Crystal record: Sc5Nb (Pmm2)

Sc5Nb was derived from Ti5Nb (Pmm2; itself made from Ti by substitution) by replacing Ti by Sc.

We optimised the atoms and lattice with plane-wave PBEsol in VASP, keeping the symmetry. For comparison we relaxed it with the machine-learned potential PET-OMAD-S.

Computing times, on virtual CPUs of a shared server
Method | k-points | One run
PBEsol (VASP) | 13×8×5 | 4.8 min on 1 CPU
PET-OMAD-S | n/a | under 1 s on 1 CPU
One run is the wall time to compute the 6-atom cell from scratch, at fixed geometry with those k-points, plus any analysis of its bands, orbitals and charges, which differs between methods.

The density of states is a broadened average over interpolated bands, and can be 20% or more from the value at the Fermi level itself.

The crystal is orthorhombic (Pmm2). Its primitive cell in JSON:
{"lattice_angstrom": [[-3.0958, 0.0, 0.0], [0.0, -4.9035, 0.0], [0.0, 0.0, 8.6719]], "species": ["Sc", "Sc", "Sc", "Sc", "Sc", "Nb"], "fractional": [[0.0, 0.0, 0.9845], [0.5, 0.5, 0.8197], [0.0, 0.5, 0.5103], [0.5, 0.0, 0.3501], [0.5, 0.5, 0.1664], [0.5, 0.0, 0.669]]}

At 0 K, PET-OMAD-S finds no imaginary vibration in a supercell of 48 atoms. In PBEsol it is unstable against its elements.

Property | Method and value
Formation energy (eV/atom) | PBEsol gives 0.087, PET-OMAD-S gives 0.074
Volume per atom (Å³) | PBEsol gives 21.94, PET-OMAD-S gives 21.79
Bulk modulus (GPa) | PET-OMAD-S gives 64
Density of states at E_F (states/eV per atom) | PBEsol gives 1.43

It has no band gap in PBEsol, and the states at the Fermi level are mainly Sc d.